Relaxed structures: Co2PdFe

Biaxial strain was applied to Co2PdFe in the (001) plane. Positive strain is tensile. Indices refer to the conventional cell of the ordered crystal (P21/m). The atoms and the rest of the lattice relaxed, so that the only stress is the imposed one.

Co2PdFe (P21/m), spin-polarized, relaxed in PBEsol (VASP):
{"group": "P2_1/m", "cell": {"a": 5.16, "b": 2.594, "c": 7.487, "beta": 109.64}, "sites": [["Co", "2e", 0.0519, 0.25, 0.3616], ["Co", "2e", 0.3013, 0.25, 0.887], ["Fe", "2e", 0.1865, 0.75, 0.1244], ["Pd", "2e", 0.4282, 0.75, 0.6324]]}

Co2PdFe (P21/m), -0.75% biaxial strain in the (001) plane, spin-polarized, relaxed in PBEsol (VASP):
{"group": "P2_1/m", "cell": {"a": 5.12, "b": 2.574, "c": 7.57, "beta": 109.39}, "sites": [["Co", "2e", 0.0533, 0.25, 0.3629], ["Co", "2e", 0.3029, 0.25, 0.8857], ["Fe", "2e", 0.186, 0.75, 0.1239], ["Pd", "2e", 0.4292, 0.75, 0.6323]]}

Co2PdFe (P21/m), -1.5% biaxial strain in the (001) plane, spin-polarized, relaxed in PBEsol (VASP):
{"group": "P2_1/m", "cell": {"a": 5.081, "b": 2.555, "c": 7.641, "beta": 109.16}, "sites": [["Co", "2e", 0.0544, 0.25, 0.3639], ["Co", "2e", 0.3041, 0.25, 0.8847], ["Fe", "2e", 0.1855, 0.75, 0.1235], ["Pd", "2e", 0.4302, 0.75, 0.6323]]}

Co2PdFe (P21/m), -2.25% biaxial strain in the (001) plane, spin-polarized, relaxed in PBEsol (VASP):
{"group": "P2_1/m", "cell": {"a": 5.042, "b": 2.535, "c": 7.708, "beta": 108.91}, "sites": [["Co", "2e", 0.0554, 0.25, 0.3645], ["Co", "2e", 0.3053, 0.25, 0.8841], ["Fe", "2e", 0.1853, 0.75, 0.1231], ["Pd", "2e", 0.4308, 0.75, 0.6322]]}

Co2PdFe (P21/m), -2.25% biaxial strain in the (001) plane, other dimensions held, spin-polarized, relaxed in PBEsol (VASP):
{"group": "P2_1/m", "cell": {"a": 5.043, "b": 2.535, "c": 7.471, "beta": 109.22}, "sites": [["Co", "2e", 0.0535, 0.25, 0.3641], ["Co", "2e", 0.3041, 0.25, 0.8861], ["Fe", "2e", 0.1845, 0.75, 0.1237], ["Pd", "2e", 0.4303, 0.75, 0.6328]]}
